Relaxed structures: TaW2MoN4

Biaxial strain was applied to TaW2MoN4 in the (0001) plane. Positive strain is tensile. The atoms and the rest of the lattice relaxed, so that the only stress is the imposed one.

TaW2MoN4 (P3m1), -1.2% biaxial strain in the (0001) plane, relaxed in PBEsol (VASP):
{"group": "P3m1", "cell": {"a": 2.933, "c": 12.62}, "sites": [["Mo", "1b", "1/3", "2/3", 0.3261], ["N", "1b", "1/3", "2/3", 0.4833], ["N", "1b", "1/3", "2/3", 0.9857], ["N", "1c", "2/3", "1/3", 0.2372], ["N", "1c", "2/3", "1/3", 0.732], ["Ta", "1b", "1/3", "2/3", 0.8277], ["W", "1c", "2/3", "1/3", 0.0811], ["W", "1c", "2/3", "1/3", 0.5769]]}

TaW2MoN4 (P3m1), +1.2% biaxial strain in the (0001) plane, relaxed in PBEsol (VASP):
{"group": "P3m1", "cell": {"a": 3.004, "c": 12.354}, "sites": [["Mo", "1b", "1/3", "2/3", 0.323], ["N", "1b", "1/3", "2/3", 0.4837], ["N", "1b", "1/3", "2/3", 0.987], ["N", "1c", "2/3", "1/3", 0.2393], ["N", "1c", "2/3", "1/3", 0.734], ["Ta", "1b", "1/3", "2/3", 0.8262], ["W", "1c", "2/3", "1/3", 0.0809], ["W", "1c", "2/3", "1/3", 0.5759]]}

TaW2MoN4 (P3m1), +2.4% biaxial strain in the (0001) plane, relaxed in PBEsol (VASP):
{"group": "P3m1", "cell": {"a": 3.04, "c": 12.221}, "sites": [["Mo", "1b", "1/3", "2/3", 0.3221], ["N", "1b", "1/3", "2/3", 0.4844], ["N", "1b", "1/3", "2/3", 0.9877], ["N", "1c", "2/3", "1/3", 0.2401], ["N", "1c", "2/3", "1/3", 0.7346], ["Ta", "1b", "1/3", "2/3", 0.8256], ["W", "1c", "2/3", "1/3", 0.0804], ["W", "1c", "2/3", "1/3", 0.5751]]}

TaW2MoN4 (P3m1), +2.4% biaxial strain in the (0001) plane, other dimensions held, relaxed in PBEsol (VASP):
{"group": "P3m1", "cell": {"a": 3.04, "c": 12.488}, "sites": [["Mo", "1b", "1/3", "2/3", 0.3225], ["N", "1b", "1/3", "2/3", 0.4841], ["N", "1b", "1/3", "2/3", 0.9871], ["N", "1c", "2/3", "1/3", 0.2393], ["N", "1c", "2/3", "1/3", 0.7341], ["Ta", "1b", "1/3", "2/3", 0.8261], ["W", "1c", "2/3", "1/3", 0.0809], ["W", "1c", "2/3", "1/3", 0.576]]}
